Tetragonal Na4Li2MnCl8 from first principles

Na4Li2MnCl8 was modelled from Na6MnCl8 (Fm-3m) by replacing 33.3% of the Na by Li in an ordered pattern.

We optimised the atoms and lattice with plane-wave PBE, keeping the symmetry. We then ran the hybrid HSE06 on the result. For comparison we relaxed it with the machine-learned potential MACE-MPA-0.

Computing times, on virtual CPUs of a shared Intel Xeon (Granite Rapids) server
Method | k-points | One run
PBE | 4×4×4 | 74 s on 2 CPUs
HSE06 | 2×2×2 | 3.1 min on 2 CPUs
MACE-MPA-0 | n/a | under 1 s on 1 CPU
One run is the wall time to compute the 15-atom cell from scratch, at fixed geometry with those k-points, plus any analysis of its bands, orbitals and charges, which differs between methods.

The formation energy's elemental references include antiferromagnetic fcc Mn. The spins were started parallel, and another order may lie lower.

The crystal is tetragonal (I4/mmm). Its primitive cell in extended XYZ format, in Å:
15
Lattice="0 5.5332 5.5374 5.5332 0 5.5374 5.5332 5.5332 0" pbc="T T T"
Na 2.767 0 2.769
Na 0 2.767 2.769
Na 5.533 2.767 2.769
Na 2.767 5.533 2.769
Li 2.767 2.767 0
Li 2.767 2.767 5.537
Cl 2.767 2.767 2.769
Cl 8.3 8.3 8.306
Cl 5.533 2.57 5.537
Cl 8.496 5.533 5.537
Cl 2.57 5.533 5.537
Cl 5.533 5.533 8.537
Cl 5.533 5.533 2.537
Cl 5.533 8.496 5.537
Mn 0 0 0

Na has 6 Cl at 2.77 to 2.78 Å; Li has 6 Cl at 2.77 Å; Mn has 6 Cl at 2.54 to 2.57 Å.

At 0 K, PBE finds it unstable, with imaginary vibration at the zone centre (down to 106i cm⁻¹).

Band gap (eV): PBE gives 2.47, HSE06 gives 5.34
Formation energy (eV/atom): PBE gives −1.689, MACE-MPA-0 gives −1.763
Spin moment per atom (μB): PBE gives 0.33, HSE06 gives 0.33
Volume per atom (Å³): PBE gives 22.60, MACE-MPA-0 gives 22.58

In PBE the valence edge is mainly Mn d and Cl p; the conduction edge is mainly Mn d.